Relaxed structures: Ni3Fe

Films of Ni3Fe with (111) faces were cut to different thicknesses. Each has the bulk's composition, and bare surfaces. The in-plane lattice was held at the bulk's, and all atoms relaxed.

The (111) surface of Ni3Fe (Pm-3m), 4.0 Å film, spin-polarized, relaxed in PBEsol (VASP):
8
Lattice="4.9308 0 0 -2.4654 4.2702 0 0 0 15.013" pbc="T T F"
Ni 0 1.434 6.531
Ni -1.224 3.553 6.531
Ni 1.224 3.553 6.531
Fe 2.465 1.423 6.561
Ni 1.242 0.717 8.482
Ni 3.689 0.717 8.482
Fe 0 2.847 8.452
Ni 2.465 2.837 8.482

The (111) surface of Ni3Fe (Pm-3m), 6.0 Å film, spin-polarized, relaxed in PBEsol (VASP):
12
Lattice="4.9308 0 0 -2.4654 4.2702 0 0 0 17.026" pbc="T T F"
Ni 0 1.436 6.534
Fe 2.465 1.423 6.521
Ni -1.222 3.552 6.534
Ni 1.222 3.552 6.534
Ni 1.233 0.712 8.513
Ni 3.698 0.712 8.513
Fe 0 2.847 8.513
Ni 2.465 2.847 8.513
Fe 0 0 10.505
Ni -1.222 2.141 10.492
Ni 1.222 2.141 10.492
Ni 0 4.258 10.492

The (111) surface of Ni3Fe (Pm-3m), 8.1 Å film, spin-polarized, relaxed in PBEsol (VASP):
16
Lattice="4.9308 0 0 -2.4654 4.2702 0 0 0 19.0391" pbc="T T F"
Ni 0 1.431 6.533
Fe 2.465 1.423 6.548
Ni -1.226 3.555 6.533
Ni 1.226 3.555 6.533
Ni 1.229 0.71 8.522
Ni 3.702 0.71 8.522
Fe 0 2.847 8.459
Ni 2.465 2.851 8.522
Ni -1.229 2.137 10.517
Ni 1.229 2.137 10.517
Ni 0 4.266 10.517
Fe 0 0 10.58
Ni 0 1.416 12.506
Fe 2.465 1.423 12.491
Ni -1.239 3.562 12.506
Ni 1.239 3.562 12.506
